Relaxed structures: MgSiAsP

The As and P atoms of MgSiAsP were arranged in different patterns on the sites that they share. All patterns used one cell of 16 atoms with 8 of these sites, and the atoms and the lattice relaxed.

MgSiAsP (C2), I212121 order, relaxed in HSE06 (VASP):
{"group": "C2", "cell": {"a": 8.214, "b": 10.42, "c": 5.769, "beta": 134.62}, "sites": [["As", "4c", 0.25, 0.625, 0.4658], ["Mg", "2a", 0, 0.9922, 0], ["Mg", "2b", 0, 0.7579, 0.5], ["P", "4c", 0.2043, 0.375, 0.9543], ["Si", "2a", 0, 0.4958, 0], ["Si", "2b", 0, 0.2542, 0.5]]}

MgSiAsP (C2), I212121 order, relaxed in PBEsol (GPAW):
{"group": "C2", "cell": {"a": 8.251, "b": 10.344, "c": 5.792, "beta": 134.57}, "sites": [["As", "4c", 0.25, 0.625, 0.4676], ["Mg", "2a", 0, 0.9908, 0], ["Mg", "2b", 0, 0.7593, 0.5], ["P", "4c", 0.2046, 0.375, 0.9545], ["Si", "2a", 0, 0.496, 0], ["Si", "2b", 0, 0.254, 0.5]]}

MgSiAsP (C2), I212121 order, relaxed in r2SCAN (VASP):
{"group": "C2", "cell": {"a": 8.216, "b": 10.435, "c": 5.772, "beta": 134.62}, "sites": [["As", "4c", 0.25, 0.625, 0.4665], ["Mg", "2a", 0, 0.9922, 0], ["Mg", "2b", 0, 0.7579, 0.5], ["P", "4c", 0.2048, 0.375, 0.9548], ["Si", "2a", 0, 0.4958, 0], ["Si", "2b", 0, 0.2542, 0.5]]}

MgSiAsP (C2), I212121 order, relaxed in SCAN (VASP):
{"group": "C2", "cell": {"a": 8.198, "b": 10.427, "c": 5.765, "beta": 134.61}, "sites": [["As", "4c", 0.2497, 0.6249, 0.4666], ["Mg", "2a", 0, 0.9924, 0], ["Mg", "2b", 0, 0.7587, 0.5], ["P", "4c", 0.2044, 0.3747, 0.9541], ["Si", "2a", 0, 0.4954, 0], ["Si", "2b", 0, 0.2543, 0.5]]}

MgSiAsP (Cc), P1 order with 67% unlike pairs, relaxed in HSE06 (VASP):
{"group": "Cc", "cell": {"a": 8.217, "b": 8.22, "c": 6.582, "beta": 127.75}, "sites": [["As", "4a", 0.2705, 0.1433, 0.2497], ["Mg", "4a", 0.1182, 0.1316, 0.5002], ["P", "4a", 0.2309, 0.3969, 0.7502], ["Si", "4a", 0.1304, 0.3805, 0.9999]]}

MgSiAsP (Cc), P1 order with 67% unlike pairs, relaxed in PBEsol (GPAW):
{"group": "Cc", "cell": {"a": 8.256, "b": 8.262, "c": 6.563, "beta": 128.09}, "sites": [["As", "4a", 0.48, 0.3575, 0.2506], ["Mg", "4a", 0.1321, 0.1324, 0.4998], ["P", "4a", 0.0185, 0.3968, 0.2495], ["Si", "4a", 0.1195, 0.3804, 0.0001]]}

MgSiAsP (Cc), P1 order with 67% unlike pairs, relaxed in r2SCAN (VASP):
{"group": "Cc", "cell": {"a": 8.22, "b": 8.225, "c": 6.589, "beta": 127.74}, "sites": [["As", "4a", 0.2701, 0.1429, 0.2496], ["Mg", "4a", 0.1183, 0.1317, 0.5002], ["P", "4a", 0.2311, 0.3968, 0.7503], ["Si", "4a", 0.1304, 0.3805, 0.9999]]}

MgSiAsP (Cc), P1 order with 67% unlike pairs, relaxed in SCAN (VASP):
{"group": "Cc", "cell": {"a": 8.208, "b": 8.21, "c": 6.582, "beta": 127.74}, "sites": [["As", "4a", 0.4794, 0.3576, 0.2498], ["Mg", "4a", 0.1322, 0.1321, 0.5003], ["P", "4a", 0.0196, 0.3971, 0.2502], ["Si", "4a", 0.1188, 0.38, 0.9997]]}

MgSiAsP (P1), P1 order with 58% unlike pairs, relaxed in PBEsol (GPAW):
16
Lattice="-2.9443 2.9224 5.1815 2.9147 -2.894 5.1493 5.8618 5.8192 -0.0009" pbc="T T T"
Mg 0.045 0.05 0.088
As 1.463 1.238 3.842
As 4.417 4.569 3.862
Si 0.012 0.004 5.212
Mg 2.871 2.959 5.17
Si -0.039 5.779 5.176
P 1.182 4.36 6.449
P -1.187 1.465 6.455
As 4.57 1.463 6.462
P 7.071 4.387 6.463
Mg 2.916 5.833 7.632
Si 0.021 2.894 7.73
Si 5.861 2.968 7.725
Mg 2.817 0.027 7.767
P 1.426 1.71 9.05
As 4.375 4.207 9.069

MgSiAsP (P1), P1 order with 58% unlike pairs, relaxed in r2SCAN (VASP):
16
Lattice="-2.9294 2.9102 5.2277 2.9012 -2.8832 5.1967 5.8332 5.7958 -0.0009" pbc="T T T"
Mg 0.041 0.044 0.071
As 1.457 1.233 3.886
As 4.391 4.558 3.903
Mg 2.86 2.946 5.22
Si -0.037 5.752 5.22
Si 0.01 0.007 5.264
P -1.185 1.46 6.519
As 4.553 1.457 6.514
P 1.176 4.343 6.51
P 7.037 4.369 6.519
Mg 2.899 5.812 7.721
Mg 2.815 0.024 7.832
Si 0.019 2.883 7.802
Si 5.836 2.954 7.79
P 1.423 1.702 9.126
As 4.354 4.18 9.142

MgSiAsP (P1), P1 order with 58% unlike pairs, relaxed in SCAN (VASP):
16
Lattice="-2.9233 2.9048 5.2235 2.8964 -2.879 5.1938 5.8236 5.7876 -0.0009" pbc="T T T"
Mg 0.038 0.046 0.065
As 1.453 1.233 3.888
As 4.38 4.552 3.905
Mg 2.855 2.941 5.221
Si -0.022 5.732 5.214
Si 0.001 0.014 5.264
As 4.553 1.448 6.5
P -1.188 1.464 6.523
P 1.177 4.335 6.518
P 7.021 4.367 6.509
Mg 2.894 5.806 7.72
Mg 2.812 0.023 7.817
Si 0.021 2.877 7.805
Si 5.83 2.946 7.775
P 1.424 1.697 9.12
As 4.35 4.169 9.129

MgSiAsP (C2), C2 order, relaxed in PBEsol (GPAW):
{"group": "C2", "cell": {"a": 8.255, "b": 10.316, "c": 8.265, "beta": 90.01}, "sites": [["As", "4c", 0.0151, 0.6217, 0.2623], ["As", "4c", 0.2364, 0.3733, 0.5187], ["Mg", "2a", 0, 0.4848, 0], ["Mg", "2b", 0, 0.0153, 0.5], ["Mg", "4c", 0.2442, 0.2504, 0.2417], ["P", "4c", 0.0238, 0.1279, 0.7767], ["P", "4c", 0.225, 0.8766, 0.0207], ["Si", "2a", 0, 0.0013, 0], ["Si", "2b", 0, 0.4988, 0.5], ["Si", "4c", 0.2487, 0.75, 0.2416]]}

MgSiAsP (C2), C2 order, relaxed in r2SCAN (VASP):
{"group": "C2", "cell": {"a": 8.218, "b": 10.413, "c": 8.228, "beta": 90.01}, "sites": [["As", "4c", 0.0157, 0.6229, 0.263], ["As", "4c", 0.2352, 0.3735, 0.5191], ["Mg", "2a", 0, 0.4877, 0], ["Mg", "2b", 0, 0.0125, 0.5], ["Mg", "4c", 0.2441, 0.2502, 0.2425], ["P", "4c", 0.0236, 0.1269, 0.7764], ["P", "4c", 0.2258, 0.8764, 0.0205], ["Si", "2a", 0, 0.0005, 0], ["Si", "2b", 0, 0.4996, 0.5], ["Si", "4c", 0.2499, 0.75, 0.2415]]}

MgSiAsP (C2), C2 order, relaxed in SCAN (VASP):
{"group": "C2", "cell": {"a": 8.196, "b": 10.413, "c": 8.219, "beta": 90.0}, "sites": [["As", "4c", 0.0151, 0.6241, 0.2633], ["As", "4c", 0.2347, 0.3737, 0.5186], ["Mg", "2a", 0, 0.4895, 0], ["Mg", "2b", 0, 0.012, 0.5], ["Mg", "4c", 0.2427, 0.2512, 0.2421], ["P", "4c", 0.0235, 0.1252, 0.7762], ["P", "4c", 0.2268, 0.8757, 0.0215], ["Si", "2a", 0, 0.999, 0], ["Si", "2b", 0, 0.5005, 0.5], ["Si", "4c", 0.249, 0.2496, 0.7576]]}
